Tetragonal Ti2Cu2Si2AsP from first principles

This crystal was derived from Zr2Cu2Si2AsP (P4mm) by replacing Zr by Ti.

How was it computed?
r2SCAN: meta-GGA DFT (our DFT code), gave the structure
HSE06: hybrid DFT (our DFT code), relaxed for itself
PBEsol: plane-wave DFT (our DFT code), relaxed for itself

Computing times, on virtual CPUs of a shared AMD EPYC server
Method | k-points | One run
r2SCAN (our DFT code) | 10×10×4 | 69 s on 1 CPU
PBEsol (our DFT code) | 10×10×4 | 46 s on 1 CPU
r2SCAN-L (VASP) | 10×10×4 | not given
LAK (VASP) | 10×10×4 | not given
HSE06 (our DFT code) | 8×8×3 | 82 s on 2 CPUs
HISS+SOC (our DFT code) | 8×8×3 | 3.3 min on 8 CPUs
One run is the wall time to compute the 8-atom cell from scratch, at fixed geometry with those k-points, plus any analysis of its bands, orbitals and charges, which differs between methods.

The formation energy's elemental references include orthorhombic P. The resistivity is only the part that phonons cause in a perfect, ordered crystal, by the Boltzmann equation with harmonic phonons and no thermal expansion. In tests, half of 74 compounds measured 1.1 to 2 times r2SCAN's value, or 1.2 to 2.1 times PBEsol's, in part from their defects. A quarter measured more, carbides often several times as much, and a few about a third less than was computed. The mean over directions is the inverse of the mean conductivity, and is near a polycrystal's value. HSE06 tends to make a metal's bands too wide and its moments too large, so a GGA is often nearer to measurement.

Where are the atoms?
The crystal is tetragonal, P4mm (No. 99), with a = 3.502 Å, c = 9.196 Å. Its sites are Si 2c (0, 1/2, 0.225); P 1b (1/2, 1/2, 0.913); Cu 2c (0, 1/2, 0.738); As 1a (0, 0, 0.542); Ti 1a (0, 0, 0.005), 1b (1/2, 1/2, 0.444).

What is known of its stability?
At 0 K, r2SCAN finds no imaginary vibration in a supercell of 256 atoms.

What does the calculation predict?
Method | Formation energy (eV/atom) | Volume per atom (Å³) | Resistivity from phonons at 300 K (mean over directions), in μΩ cm | Bulk modulus (GPa)
r2SCAN | −0.565 | 14.10 | 24.2 | n/a
HSE06 | −0.592 | 14.01 | n/a | 141
PBEsol | −0.609 | 13.72 | 28.8 | 144

It has no band gap in r2SCAN. It has none in HSE06 or HISS+SOC either.